Relaxed structures: YbPt3

Films of YbPt3 with (111) faces were cut to different thicknesses. Each has the bulk's composition, and bare surfaces. The in-plane lattice was held at the bulk's, and all atoms relaxed.

The (111) surface of YbPt3 (Pm-3m), 4.7 Å film, relaxed in r2SCAN (doubtful):
8
Lattice="5.7564 0 0 -2.8782 4.9852 0 0 0 15.3319" pbc="T T F"
Yb 2.878 1.662 6.142
Pt 0 1.75 6.622
Pt -1.363 4.11 6.622
Pt 1.363 4.11 6.622
Pt 1.516 0.875 8.71
Pt 4.241 0.875 8.71
Pt 2.878 3.235 8.71
Yb 0 3.323 9.19

The (111) surface of YbPt3 (Pm-3m), 4.7 Å film, relaxed in PBEsol:
8
Lattice="5.711 0 0 -2.8555 4.9459 0 0 0 15.3319" pbc="T T F"
Yb 2.856 1.649 6.138
Pt 0 1.732 6.631
Pt -1.356 4.08 6.631
Pt 1.356 4.08 6.631
Pt 1.5 0.866 8.701
Pt 4.211 0.866 8.701
Pt 2.856 3.214 8.701
Yb 0 3.297 9.194

The (111) surface of YbPt3 (Pm-3m), 7.0 Å film, relaxed in r2SCAN (doubtful):
12
Lattice="5.7564 0 0 -2.8782 4.9852 0 0 0 17.6637" pbc="T T F"
Yb 2.878 1.662 6.223
Pt 0 1.681 6.556
Pt -1.423 4.145 6.556
Pt 1.423 4.145 6.556
Pt 1.439 0.831 8.832
Pt 4.317 0.831 8.832
Yb 0 3.323 8.832
Pt 2.878 3.323 8.832
Pt -1.423 2.502 11.108
Pt 1.423 2.502 11.108
Pt 0 4.966 11.108
Yb 0 0 11.441

The (111) surface of YbPt3 (Pm-3m), 7.0 Å film, relaxed in PBEsol:
12
Lattice="5.711 0 0 -2.8555 4.9459 0 0 0 17.6637" pbc="T T F"
Yb 2.856 1.649 6.228
Pt 0 1.663 6.578
Pt -1.415 4.114 6.578
Pt 1.415 4.114 6.578
Pt 1.428 0.824 8.832
Pt 4.283 0.824 8.832
Yb 0 3.297 8.832
Pt 2.856 3.297 8.832
Pt -1.415 2.48 11.085
Pt 1.415 2.48 11.085
Pt 0 4.931 11.085
Yb 0 0 11.436

The (111) surface of YbPt3 (Pm-3m), 9.3 Å film, relaxed in r2SCAN (doubtful):
16
Lattice="5.7564 0 0 -2.8782 4.9852 0 0 0 19.9956" pbc="T T F"
Yb 2.878 1.662 6.164
Pt 0 1.691 6.575
Pt -1.414 4.14 6.575
Pt 1.414 4.14 6.575
Pt 1.475 0.852 8.8
Pt 4.281 0.852 8.8
Pt 2.878 3.282 8.8
Yb 0 3.323 8.895
Yb 0 0 11.1
Pt 2.878 0.042 11.196
Pt 1.475 2.472 11.196
Pt 4.281 2.472 11.196
Pt 0 1.633 13.42
Pt -1.464 4.169 13.42
Pt 1.464 4.169 13.42
Yb 2.878 1.662 13.832

The (111) surface of YbPt3 (Pm-3m), 9.3 Å film, relaxed in PBEsol:
16
Lattice="5.711 0 0 -2.8555 4.9459 0 0 0 19.9956" pbc="T T F"
Yb 2.856 1.649 6.179
Pt 0 1.673 6.605
Pt -1.407 4.11 6.605
Pt 1.407 4.11 6.605
Pt 1.464 0.845 8.809
Pt 4.247 0.845 8.809
Pt 2.856 3.255 8.809
Yb 0 3.297 8.906
Yb 0 0 11.089
Pt 2.856 0.042 11.187
Pt 1.464 2.452 11.187
Pt 4.247 2.452 11.187
Pt 0 1.625 13.39
Pt -1.449 4.134 13.39
Pt 1.449 4.134 13.39
Yb 2.856 1.649 13.817
